Relaxed structures: Zr2SSe2Te

A uniaxial stress strained Zr2SSe2Te along [1-100]. Positive strain is tensile. The atoms and the rest of the lattice relaxed, so that the only stress is the imposed one.

Zr2SSe2Te (P3m1), relaxed in PBE+D3(BJ):
{"group": "P3m1", "cell": {"a": 3.681, "c": 25.26}, "sites": [["S", "1a", 0, 0, 0.942], ["S", "1b", "1/3", "2/3", 0.6908], ["Se", "1a", 0, 0, 0.3027], ["Se", "1b", "1/3", "2/3", 0.0542], ["Se", "1b", "1/3", "2/3", 0.187], ["Se", "1b", "1/3", "2/3", 0.5644], ["Te", "1a", 0, 0, 0.4449], ["Te", "1a", 0, 0, 0.8073], ["Zr", "1a", 0, 0, 0.1206], ["Zr", "1a", 0, 0, 0.6328], ["Zr", "1b", "1/3", "2/3", 0.3661], ["Zr", "1b", "1/3", "2/3", 0.8871]]}

Zr2SSe2Te (P3m1), -2% uniaxial strain along [1-100], relaxed in PBE+D3(BJ):
{"group": "Cm", "cell": {"a": 6.247, "b": 3.709, "c": 25.486, "beta": 90.03}, "sites": [["S", "2a", 0.3367, 0, 0.6906], ["S", "2a", 0.4965, 0.5, 0.9427], ["Se", "2a", 0.3344, 0, 0.5646], ["Se", "2a", 0.3372, 0, 0.0545], ["Se", "2a", 0.3379, 0, 0.1868], ["Se", "2a", 0.4981, 0.5, 0.3021], ["Te", "2a", 0.4907, 0.5, 0.4444], ["Te", "2a", 0.4952, 0.5, 0.808], ["Zr", "2a", 0.001, 0, 0.1206], ["Zr", "2a", 0.335, 0, 0.8879], ["Zr", "2a", 0.3379, 0, 0.3652], ["Zr", "2a", 0.4995, 0.5, 0.6326]]}

Zr2SSe2Te (P3m1), -1% uniaxial strain along [1-100], relaxed in PBE+D3(BJ):
{"group": "Cm", "cell": {"a": 6.311, "b": 3.696, "c": 25.34, "beta": 90.02}, "sites": [["S", "2a", 0.3355, 0, 0.3093], ["S", "2a", 0.4979, 0.5, 0.0578], ["Se", "2a", 0.3345, 0, 0.4356], ["Se", "2a", 0.3352, 0, 0.813], ["Se", "2a", 0.3352, 0, 0.9457], ["Se", "2a", 0.4983, 0.5, 0.6975], ["Te", "2a", 0.4964, 0.5, 0.5552], ["Te", "2a", 0.498, 0.5, 0.1925], ["Zr", "2a", 0.0002, 0, 0.8793], ["Zr", "2a", 0.0003, 0, 0.3674], ["Zr", "2a", 0.3339, 0, 0.1126], ["Zr", "2a", 0.3346, 0, 0.6342]]}

Zr2SSe2Te (P3m1), +1% uniaxial strain along [1-100], relaxed in PBE+D3(BJ):
{"group": "Cm", "cell": {"a": 6.438, "b": 3.666, "c": 25.193, "beta": 90.03}, "sites": [["S", "2a", 0.1687, 0.5, 0.3091], ["S", "2a", 0.4979, 0.5, 0.0581], ["Se", "2a", 0.1679, 0.5, 0.4355], ["Se", "2a", 0.1682, 0.5, 0.813], ["Se", "2a", 0.1682, 0.5, 0.9459], ["Se", "2a", 0.4984, 0.5, 0.6972], ["Te", "2a", 0.4976, 0.5, 0.555], ["Te", "2a", 0.4984, 0.5, 0.1927], ["Zr", "2a", 0.0001, 0, 0.8795], ["Zr", "2a", 0.0004, 0, 0.3671], ["Zr", "2a", 0.1669, 0.5, 0.1128], ["Zr", "2a", 0.1674, 0.5, 0.6339]]}

Zr2SSe2Te (P3m1), +2% uniaxial strain along [1-100], relaxed in PBE+D3(BJ):
{"group": "Cm", "cell": {"a": 6.502, "b": 3.653, "c": 25.134, "beta": 90.07}, "sites": [["S", "2a", 0.1708, 0.5, 0.309], ["S", "2a", 0.496, 0.5, 0.058], ["Se", "2a", 0.1688, 0.5, 0.4354], ["Se", "2a", 0.1703, 0.5, 0.8132], ["Se", "2a", 0.1704, 0.5, 0.9461], ["Se", "2a", 0.4959, 0.5, 0.6973], ["Te", "2a", 0.4947, 0.5, 0.5551], ["Te", "2a", 0.4975, 0.5, 0.1926], ["Zr", "2a", 0.0008, 0, 0.3669], ["Zr", "2a", 0.001, 0, 0.8796], ["Zr", "2a", 0.1668, 0.5, 0.634], ["Zr", "2a", 0.167, 0.5, 0.1126]]}

Zr2SSe2Te (P3m1), +2% uniaxial strain along [1-100], other dimensions held, relaxed in PBE+D3(BJ):
{"group": "Cm", "cell": {"a": 6.502, "b": 3.68, "c": 25.261, "beta": 90.0}, "sites": [["S", "2a", 0.1698, 0.5, 0.3095], ["S", "2a", 0.4972, 0.5, 0.0587], ["Se", "2a", 0.1682, 0.5, 0.4351], ["Se", "2a", 0.1687, 0.5, 0.9457], ["Se", "2a", 0.169, 0.5, 0.8135], ["Se", "2a", 0.4973, 0.5, 0.6966], ["Te", "2a", 0.497, 0.5, 0.5554], ["Te", "2a", 0.498, 0.5, 0.1924], ["Zr", "2a", 0.0002, 0, 0.8796], ["Zr", "2a", 0.0006, 0, 0.367], ["Zr", "2a", 0.1668, 0.5, 0.1129], ["Zr", "2a", 0.1671, 0.5, 0.6337]]}
